Relaxed structures: NbSn2S3Se3

In NbSn2S3Se3, one Se atom in 12 (site 1 of 3) was replaced by Cl, As or Te. All runs used one cell of 36 atoms, in which the atoms and the lattice relaxed.

NbSn2S3Se3 (P3m1), relaxed in r2SCAN+D3(BJ) (our DFT code):
{"group": "P3m1", "cell": {"a": 3.638, "c": 18.165}, "sites": [["Nb", "1a", 0, 0, 0.6674], ["S", "1b", "1/3", "2/3", 0.0775], ["S", "1b", "1/3", "2/3", 0.4203], ["S", "1c", "2/3", "1/3", 0.9155], ["Se", "1b", "1/3", "2/3", 0.7543], ["Se", "1c", "2/3", "1/3", 0.2492], ["Se", "1c", "2/3", "1/3", 0.5805], ["Sn", "1a", 0, 0, 0.3388], ["Sn", "1a", 0, 0, 0.9965]]}

NbSn2S3Se3 (P3m1), relaxed in rVV10 (our DFT code):
{"group": "P3m1", "cell": {"a": 3.711, "c": 17.987}, "sites": [["Nb", "1a", 0, 0, 0.3325], ["S", "1b", "1/3", "2/3", 0.087], ["S", "1c", "2/3", "1/3", 0.5771], ["S", "1c", "2/3", "1/3", 0.9196], ["Se", "1b", "1/3", "2/3", 0.4213], ["Se", "1b", "1/3", "2/3", 0.7542], ["Se", "1c", "2/3", "1/3", 0.2436], ["Sn", "1a", 0, 0, 0.0033], ["Sn", "1a", 0, 0, 0.6614]]}

NbSn2S3Se3 (P3m1), relaxed in vdW-DF2 (VASP):
{"group": "P3m1", "cell": {"a": 3.808, "c": 18.706}, "sites": [["Nb", "1a", 0, 0, 0.6676], ["S", "1b", "1/3", "2/3", 0.9162], ["S", "1c", "2/3", "1/3", 0.078], ["S", "1c", "2/3", "1/3", 0.4197], ["Se", "1b", "1/3", "2/3", 0.2481], ["Se", "1b", "1/3", "2/3", 0.5825], ["Se", "1c", "2/3", "1/3", 0.7528], ["Sn", "1a", 0, 0, 0.3381], ["Sn", "1a", 0, 0, 0.9972]]}

NbSn2S3Se3 (P3m1), relaxed in HSE06+D3(BJ) (our DFT code):
{"group": "P3m1", "cell": {"a": 3.584, "c": 17.474}, "sites": [["Nb", "1a", 0, 0, 0.3327], ["S", "1b", "1/3", "2/3", 0.088], ["S", "1c", "2/3", "1/3", 0.5761], ["S", "1c", "2/3", "1/3", 0.92], ["Se", "1b", "1/3", "2/3", 0.4231], ["Se", "1b", "1/3", "2/3", 0.7535], ["Se", "1c", "2/3", "1/3", 0.2422], ["Sn", "1a", 0, 0, 0.0041], ["Sn", "1a", 0, 0, 0.6605]]}

NbSn2S3Se3 (P3m1), relaxed in optB88-vdW (CP2K):
{"group": "P3m1", "cell": {"a": 3.712, "c": 18.035}, "sites": [["Nb", "1a", 0, 0, 0.3325], ["S", "1b", "1/3", "2/3", 0.0873], ["S", "1c", "2/3", "1/3", 0.5769], ["S", "1c", "2/3", "1/3", 0.9206], ["Se", "1b", "1/3", "2/3", 0.4201], ["Se", "1b", "1/3", "2/3", 0.7529], ["Se", "1c", "2/3", "1/3", 0.2448], ["Sn", "1a", 0, 0, 0.0039], ["Sn", "1a", 0, 0, 0.661]]}

Cl substituting for Se (site 1 of 3) in NbSn2S3Se3 (P3m1), 1 in 12, relaxed in r2SCAN+D3(BJ) (our DFT code):
{"group": "P3m1", "cell": {"a": 7.301, "c": 18.22}, "sites": [["Cl", "1a", 0, 0, 0.7361], ["Nb", "1c", "2/3", "1/3", 0.6607], ["Nb", "3d", 0.1952, 0.3905, 0.6684], ["S", "1a", 0, 0, 0.0785], ["S", "1a", 0, 0, 0.4197], ["S", "1b", "1/3", "2/3", 0.9172], ["S", "3d", 0.332, 0.166, 0.9171], ["S", "3d", 0.5004, 0.0008, 0.078], ["S", "3d", 0.5011, 0.0023, 0.4189], ["Se", "1b", "1/3", "2/3", 0.2495], ["Se", "1b", "1/3", "2/3", 0.5674], ["Se", "3d", 0.3297, 0.1649, 0.587], ["Se", "3d", 0.3322, 0.1661, 0.249], ["Se", "3d", 0.5034, 0.0069, 0.7574], ["Sn", "1c", "2/3", "1/3", 0.3372], ["Sn", "1c", "2/3", "1/3", 0.9969], ["Sn", "3d", 0.1665, 0.3331, 0.9978], ["Sn", "3d", 0.1666, 0.3332, 0.3386]]}

Cl substituting for Se (site 1 of 3) in NbSn2S3Se3 (P3m1), 1 in 12, relaxed in rVV10 (our DFT code):
{"group": "P3m1", "cell": {"a": 7.447, "c": 18.021}, "sites": [["Cl", "1a", 0, 0, 0.7375], ["Nb", "1c", "2/3", "1/3", 0.6594], ["Nb", "3d", 0.1956, 0.3912, 0.6692], ["S", "1a", 0, 0, 0.0816], ["S", "1a", 0, 0, 0.4226], ["S", "1b", "1/3", "2/3", 0.9149], ["S", "3d", 0.3317, 0.1658, 0.9146], ["S", "3d", 0.5007, 0.0013, 0.0809], ["S", "3d", 0.5016, 0.0032, 0.4214], ["Se", "1b", "1/3", "2/3", 0.2461], ["Se", "1b", "1/3", "2/3", 0.5656], ["Se", "3d", 0.3298, 0.1649, 0.5851], ["Se", "3d", 0.3315, 0.1657, 0.2453], ["Se", "3d", 0.5033, 0.0066, 0.7597], ["Sn", "1c", "2/3", "1/3", 0.3363], ["Sn", "1c", "2/3", "1/3", 0.997], ["Sn", "3d", 0.1665, 0.333, 0.9982], ["Sn", "3d", 0.1665, 0.3331, 0.3385]]}

Cl substituting for Se (site 1 of 3) in NbSn2S3Se3 (P3m1), 1 in 12, relaxed in vdW-DF2 (VASP):
{"group": "P3m1", "cell": {"a": 7.651, "c": 18.74}, "sites": [["Cl", "1a", 0, 0, 0.7364], ["Nb", "1c", "2/3", "1/3", 0.6539], ["Nb", "3d", 0.1988, 0.3977, 0.6711], ["S", "1a", 0, 0, 0.0791], ["S", "1a", 0, 0, 0.4189], ["S", "1b", "1/3", "2/3", 0.9182], ["S", "3d", 0.3322, 0.1661, 0.9179], ["S", "3d", 0.5004, 0.0009, 0.0786], ["S", "3d", 0.5011, 0.0021, 0.418], ["Se", "1b", "1/3", "2/3", 0.2479], ["Se", "1b", "1/3", "2/3", 0.5695], ["Se", "3d", 0.3309, 0.1655, 0.5888], ["Se", "3d", 0.3325, 0.1663, 0.2475], ["Se", "3d", 0.5044, 0.0088, 0.756], ["Sn", "1c", "2/3", "1/3", 0.3364], ["Sn", "1c", "2/3", "1/3", 0.9977], ["Sn", "3d", 0.1665, 0.333, 0.9985], ["Sn", "3d", 0.1665, 0.3331, 0.3374]]}

Cl substituting for Se (site 1 of 3) in NbSn2S3Se3 (P3m1), 1 in 12, relaxed in HSE06+D3(BJ) (our DFT code):
{"group": "P3m1", "cell": {"a": 7.203, "c": 17.528}, "sites": [["Cl", "1a", 0, 0, 0.7371], ["Nb", "1c", "2/3", "1/3", 0.6616], ["Nb", "3d", 0.1947, 0.3893, 0.6679], ["S", "1a", 0, 0, 0.0813], ["S", "1a", 0, 0, 0.4235], ["S", "1b", "1/3", "2/3", 0.9144], ["S", "3d", 0.331, 0.1655, 0.9141], ["S", "3d", 0.5007, 0.0014, 0.0806], ["S", "3d", 0.5018, 0.0037, 0.4222], ["Se", "1b", "1/3", "2/3", 0.2471], ["Se", "1b", "1/3", "2/3", 0.5639], ["Se", "3d", 0.3303, 0.1651, 0.5835], ["Se", "3d", 0.331, 0.1655, 0.2462], ["Se", "3d", 0.5032, 0.0063, 0.7608], ["Sn", "1c", "2/3", "1/3", 0.337], ["Sn", "1c", "2/3", "1/3", 0.9962], ["Sn", "3d", 0.1665, 0.3331, 0.9978], ["Sn", "3d", 0.1666, 0.3332, 0.3395]]}

Cl substituting for Se (site 1 of 3) in NbSn2S3Se3 (P3m1), 1 in 12, relaxed in optB88-vdW (CP2K):
{"group": "P3m1", "cell": {"a": 7.45, "c": 18.076}, "sites": [["Cl", "1a", 0, 0, 0.7371], ["Nb", "1c", "2/3", "1/3", 0.6592], ["Nb", "3d", 0.1958, 0.3917, 0.6693], ["S", "1a", 0, 0, 0.0807], ["S", "1a", 0, 0, 0.4224], ["S", "1b", "1/3", "2/3", 0.9148], ["S", "3d", 0.3318, 0.1659, 0.9144], ["S", "3d", 0.5006, 0.0013, 0.0801], ["S", "3d", 0.5015, 0.003, 0.4214], ["Se", "1b", "1/3", "2/3", 0.2471], ["Se", "1b", "1/3", "2/3", 0.5667], ["Se", "3d", 0.3302, 0.1651, 0.5864], ["Se", "3d", 0.3317, 0.1659, 0.2465], ["Se", "3d", 0.5034, 0.0068, 0.7584], ["Sn", "1c", "2/3", "1/3", 0.3368], ["Sn", "1c", "2/3", "1/3", 0.9964], ["Sn", "3d", 0.1666, 0.3331, 0.9977], ["Sn", "3d", 0.1666, 0.3332, 0.3386]]}

As substituting for Se (site 1 of 3) in NbSn2S3Se3 (P3m1), 1 in 12, relaxed in r2SCAN+D3(BJ) (our DFT code):
{"group": "P3m1", "cell": {"a": 7.281, "c": 18.109}, "sites": [["As", "1a", 0, 0, 0.7562], ["Nb", "1c", "2/3", "1/3", 0.6707], ["Nb", "3d", 0.1612, 0.3224, 0.6691], ["S", "1a", 0, 0, 0.0765], ["S", "1a", 0, 0, 0.4203], ["S", "1b", "1/3", "2/3", 0.9141], ["S", "3d", 0.0002, 0.5001, 0.0764], ["S", "3d", 0.3323, 0.1661, 0.9137], ["S", "3d", 0.5, 0.0001, 0.4202], ["Se", "1b", "1/3", "2/3", 0.2488], ["Se", "1b", "1/3", "2/3", 0.5835], ["Se", "3d", 0.3332, 0.1666, 0.2487], ["Se", "3d", 0.3349, 0.1675, 0.5814], ["Se", "3d", 0.5001, 0.0001, 0.7556], ["Sn", "1c", "2/3", "1/3", 0.3385], ["Sn", "1c", "2/3", "1/3", 0.9949], ["Sn", "3d", 0.1666, 0.3333, 0.9952], ["Sn", "3d", 0.1667, 0.3334, 0.3386]]}

As substituting for Se (site 1 of 3) in NbSn2S3Se3 (P3m1), 1 in 12, relaxed in rVV10 (our DFT code):
{"group": "P3m1", "cell": {"a": 7.426, "c": 17.935}, "sites": [["As", "1a", 0, 0, 0.7589], ["Nb", "1c", "2/3", "1/3", 0.6713], ["Nb", "3d", 0.1603, 0.3206, 0.6687], ["S", "1a", 0, 0, 0.0795], ["S", "1a", 0, 0, 0.423], ["S", "1b", "1/3", "2/3", 0.9118], ["S", "3d", 0.0004, 0.5002, 0.0793], ["S", "3d", 0.3314, 0.1657, 0.9113], ["S", "3d", 0.5, 0, 0.4229], ["Se", "1b", "1/3", "2/3", 0.2455], ["Se", "1b", "1/3", "2/3", 0.5817], ["Se", "3d", 0.0002, 0.5001, 0.7573], ["Se", "3d", 0.3333, 0.1667, 0.2455], ["Se", "3d", 0.3351, 0.1675, 0.5792], ["Sn", "1c", "2/3", "1/3", 0.3385], ["Sn", "1c", "2/3", "1/3", 0.9951], ["Sn", "3d", 0.1667, 0.3333, 0.9957], ["Sn", "3d", 0.1667, 0.3334, 0.3384]]}

As substituting for Se (site 1 of 3) in NbSn2S3Se3 (P3m1), 1 in 12, relaxed in vdW-DF2 (VASP):
{"group": "P3m1", "cell": {"a": 7.628, "c": 18.656}, "sites": [["As", "1a", 0, 0, 0.7538], ["Nb", "1c", "2/3", "1/3", 0.6757], ["Nb", "3d", 0.1581, 0.3162, 0.6671], ["S", "1a", 0, 0, 0.0771], ["S", "1a", 0, 0, 0.4198], ["S", "1b", "1/3", "2/3", 0.9152], ["S", "3d", 0.0004, 0.5002, 0.077], ["S", "3d", 0.3315, 0.1658, 0.9148], ["S", "3d", 0.5002, 0.0003, 0.4197], ["Se", "1b", "1/3", "2/3", 0.2479], ["Se", "1b", "1/3", "2/3", 0.5852], ["Se", "3d", 0.0013, 0.5007, 0.7535], ["Se", "3d", 0.3332, 0.1666, 0.2478], ["Se", "3d", 0.3369, 0.1684, 0.583], ["Sn", "1c", "2/3", "1/3", 0.3379], ["Sn", "1c", "2/3", "1/3", 0.9958], ["Sn", "3d", 0.1667, 0.3333, 0.9962], ["Sn", "3d", 0.1667, 0.3334, 0.338]]}

As substituting for Se (site 1 of 3) in NbSn2S3Se3 (P3m1), 1 in 12, relaxed in HSE06+D3(BJ) (our DFT code):
{"group": "P3m1", "cell": {"a": 7.172, "c": 17.415}, "sites": [["As", "1a", 0, 0, 0.761], ["Nb", "1c", "2/3", "1/3", 0.6703], ["Nb", "3d", 0.1613, 0.3225, 0.6695], ["S", "1a", 0, 0, 0.0789], ["S", "1a", 0, 0, 0.4239], ["S", "1b", "1/3", "2/3", 0.9105], ["S", "3d", 0.0002, 0.5001, 0.4239], ["S", "3d", 0.3317, 0.1659, 0.9099], ["S", "3d", 0.5, 0.0001, 0.0787], ["Se", "1b", "1/3", "2/3", 0.2458], ["Se", "1b", "1/3", "2/3", 0.5802], ["Se", "3d", 0.3335, 0.1668, 0.2459], ["Se", "3d", 0.3345, 0.1672, 0.5778], ["Se", "3d", 0.5003, 0.0006, 0.7593], ["Sn", "1c", "2/3", "1/3", 0.3393], ["Sn", "1c", "2/3", "1/3", 0.9939], ["Sn", "3d", 0.1666, 0.3333, 0.9946], ["Sn", "3d", 0.1667, 0.3334, 0.3391]]}

As substituting for Se (site 1 of 3) in NbSn2S3Se3 (P3m1), 1 in 12, relaxed in optB88-vdW (CP2K):
{"group": "P3m1", "cell": {"a": 7.43, "c": 17.974}, "sites": [["As", "1a", 0, 0, 0.7577], ["Nb", "1c", "2/3", "1/3", 0.6716], ["Nb", "3d", 0.1604, 0.3209, 0.6688], ["S", "1a", 0, 0, 0.0786], ["S", "1a", 0, 0, 0.423], ["S", "1b", "1/3", "2/3", 0.9115], ["S", "3d", 0.0003, 0.5002, 0.0784], ["S", "3d", 0.3312, 0.1656, 0.911], ["S", "3d", 0.5, 0.0001, 0.423], ["Se", "1b", "1/3", "2/3", 0.2466], ["Se", "1b", "1/3", "2/3", 0.5829], ["Se", "3d", 0.0002, 0.5001, 0.7563], ["Se", "3d", 0.3333, 0.1666, 0.2466], ["Se", "3d", 0.3352, 0.1676, 0.5805], ["Sn", "1c", "2/3", "1/3", 0.3387], ["Sn", "1c", "2/3", "1/3", 0.9944], ["Sn", "3d", 0.1666, 0.3333, 0.995], ["Sn", "3d", 0.1667, 0.3334, 0.3388]]}

Te substituting for Se (site 1 of 3) in NbSn2S3Se3 (P3m1), 1 in 12, relaxed in r2SCAN+D3(BJ) (our DFT code):
{"group": "P3m1", "cell": {"a": 7.293, "c": 18.281}, "sites": [["Nb", "1c", "2/3", "1/3", 0.6628], ["Nb", "3d", 0.1715, 0.3431, 0.6639], ["S", "1a", 0, 0, 0.0787], ["S", "1a", 0, 0, 0.4195], ["S", "1b", "1/3", "2/3", 0.9178], ["S", "3d", 0.0019, 0.501, 0.0795], ["S", "3d", 0.3362, 0.1681, 0.9188], ["S", "3d", 0.5001, 0.0002, 0.4195], ["Se", "1b", "1/3", "2/3", 0.2499], ["Se", "1b", "1/3", "2/3", 0.5756], ["Se", "3d", 0.332, 0.166, 0.5788], ["Se", "3d", 0.3333, 0.1666, 0.2498], ["Se", "3d", 0.501, 0.0019, 0.7506], ["Sn", "1c", "2/3", "1/3", 0.0005], ["Sn", "1c", "2/3", "1/3", 0.3386], ["Sn", "3d", 0.1667, 0.3333, 0.3387], ["Sn", "3d", 0.1668, 0.3337, 0.9985], ["Te", "1a", 0, 0, 0.7628]]}

Te substituting for Se (site 1 of 3) in NbSn2S3Se3 (P3m1), 1 in 12, relaxed in rVV10 (our DFT code):
{"group": "P3m1", "cell": {"a": 7.441, "c": 18.079}, "sites": [["Nb", "1c", "2/3", "1/3", 0.6626], ["Nb", "3d", 0.173, 0.3461, 0.6645], ["S", "1a", 0, 0, 0.0811], ["S", "1a", 0, 0, 0.4222], ["S", "1b", "1/3", "2/3", 0.9146], ["S", "3d", 0.0023, 0.5012, 0.0822], ["S", "3d", 0.3372, 0.1686, 0.9159], ["S", "3d", 0.5003, 0.0007, 0.4221], ["Se", "1b", "1/3", "2/3", 0.2465], ["Se", "1b", "1/3", "2/3", 0.5733], ["Se", "3d", 0.3316, 0.1658, 0.5775], ["Se", "3d", 0.3329, 0.1664, 0.2461], ["Se", "3d", 0.501, 0.0021, 0.7534], ["Sn", "1c", "2/3", "1/3", 0.0009], ["Sn", "1c", "2/3", "1/3", 0.338], ["Sn", "3d", 0.1667, 0.3333, 0.3385], ["Sn", "3d", 0.1669, 0.3337, 0.9983], ["Te", "1a", 0, 0, 0.7651]]}

Te substituting for Se (site 1 of 3) in NbSn2S3Se3 (P3m1), 1 in 12, relaxed in vdW-DF2 (VASP):
{"group": "P3m1", "cell": {"a": 7.642, "c": 18.81}, "sites": [["Nb", "1c", "2/3", "1/3", 0.659], ["Nb", "3d", 0.1752, 0.3504, 0.6654], ["S", "1a", 0, 0, 0.0793], ["S", "1a", 0, 0, 0.4188], ["S", "1b", "1/3", "2/3", 0.9184], ["S", "3d", 0.0013, 0.5007, 0.08], ["S", "3d", 0.3363, 0.1681, 0.9194], ["S", "3d", 0.5, 0, 0.4188], ["Se", "1b", "1/3", "2/3", 0.2486], ["Se", "1b", "1/3", "2/3", 0.5769], ["Se", "3d", 0.3305, 0.1653, 0.5812], ["Se", "3d", 0.3333, 0.1666, 0.2484], ["Se", "3d", 0.5017, 0.0034, 0.7494], ["Sn", "1c", "2/3", "1/3", 0.0008], ["Sn", "1c", "2/3", "1/3", 0.3377], ["Sn", "3d", 0.1667, 0.3333, 0.3378], ["Sn", "3d", 0.1669, 0.3337, 0.9993], ["Te", "1a", 0, 0, 0.7613]]}

Te substituting for Se (site 1 of 3) in NbSn2S3Se3 (P3m1), 1 in 12, relaxed in HSE06+D3(BJ) (our DFT code):
{"group": "P3m1", "cell": {"a": 7.185, "c": 17.575}, "sites": [["Nb", "1c", "2/3", "1/3", 0.6636], ["Nb", "3d", 0.1718, 0.3436, 0.6642], ["S", "1a", 0, 0, 0.0805], ["S", "1a", 0, 0, 0.4232], ["S", "1b", "1/3", "2/3", 0.9135], ["S", "3d", 0.003, 0.5015, 0.0817], ["S", "3d", 0.3373, 0.1687, 0.9149], ["S", "3d", 0.5003, 0.0007, 0.4231], ["Se", "1b", "1/3", "2/3", 0.2473], ["Se", "1b", "1/3", "2/3", 0.572], ["Se", "3d", 0.3327, 0.1663, 0.5756], ["Se", "3d", 0.3328, 0.1664, 0.2469], ["Se", "3d", 0.5009, 0.0017, 0.7549], ["Sn", "1c", "2/3", "1/3", 0.0004], ["Sn", "1c", "2/3", "1/3", 0.339], ["Sn", "3d", 0.1667, 0.3333, 0.3396], ["Sn", "3d", 0.1669, 0.3337, 0.9972], ["Te", "1a", 0, 0, 0.7662]]}

Te substituting for Se (site 1 of 3) in NbSn2S3Se3 (P3m1), 1 in 12, relaxed in optB88-vdW (CP2K):
{"group": "P3m1", "cell": {"a": 7.446, "c": 18.139}, "sites": [["Nb", "1c", "2/3", "1/3", 0.6621], ["Nb", "3d", 0.1736, 0.3472, 0.6642], ["S", "1a", 0, 0, 0.0805], ["S", "1a", 0, 0, 0.4221], ["S", "1b", "1/3", "2/3", 0.9148], ["S", "3d", 0.0023, 0.5012, 0.0816], ["S", "3d", 0.3372, 0.1686, 0.9161], ["S", "3d", 0.5002, 0.0004, 0.4221], ["Se", "1b", "1/3", "2/3", 0.2477], ["Se", "1b", "1/3", "2/3", 0.5742], ["Se", "3d", 0.3316, 0.1658, 0.5785], ["Se", "3d", 0.3332, 0.1666, 0.2475], ["Se", "3d", 0.501, 0.002, 0.7519], ["Sn", "1c", "2/3", "1/3", 0.0007], ["Sn", "1c", "2/3", "1/3", 0.3385], ["Sn", "3d", 0.1667, 0.3334, 0.3388], ["Sn", "3d", 0.1668, 0.3336, 0.998], ["Te", "1a", 0, 0, 0.7635]]}
